Crystal record: MnPtCo2Ni4 (I4/mmm)

This crystal was derived from MnPtNi6 (Fm-3m; itself made from MnNi3 by substitution) by replacing 33.3% of the Ni by Co in an ordered pattern.

Method
PBEsol: plane-wave DFT (GPAW), gave the structure
MACE-MPA-0: machine-learned potential, relaxed for itself

Computing times, on virtual CPUs of a shared server
Method | k-points | One run
PBEsol (GPAW) | 8×8×8 | 3.4 min on 8 CPUs
MACE-MPA-0 | n/a | under 1 s on 1 CPU
One run is the wall time to compute the 8-atom cell from scratch, at fixed geometry with those k-points, plus any analysis of its bands, orbitals and charges, which differs between methods.

The density of states is a broadened average over interpolated bands, and can be 20% or more from the value at the Fermi level itself. The formation energy's elemental references include antiferromagnetic fcc Mn. The spins were started parallel, and another order may lie lower.

Structure
The crystal is tetragonal (I4/mmm). Its primitive cell in POSCAR format:
MnPtCo2Ni4
1.0
3.5487 -2.5459 -2.5459
0 -0.0366 -5.0552
3.5487 2.5093 -2.5093
Mn Co Ni Pt
1 2 4 1
Direct
0 0 0
0 0 0.5
0.5 0.5 0
0 0.5 0.5
0.5 0 0.5
0.5 0 0
0 0.5 0
0.5 0.5 0.5

Properties
Property | PBEsol | MACE-MPA-0
Formation energy (eV/atom) | −0.016 | −0.056
Spin moment per atom (μB) | 1.15 | n/a
Volume per atom (Å³) | 11.34 | 11.91
Bulk modulus (GPa) | n/a | 200
Density of states within 0.4 eV of E_F (states/eV per atom) | 1.26 | n/a

It has no band gap in PBEsol, and the states at the Fermi level are mainly Co d and Ni d.

Stability
At 0 K, MACE-MPA-0 finds no imaginary vibration in a supercell of 64 atoms. Its PBEsol energy of mixing from MnPtNi6 and MnPtCo6 in the Fm-3m structure is +8 meV/atom.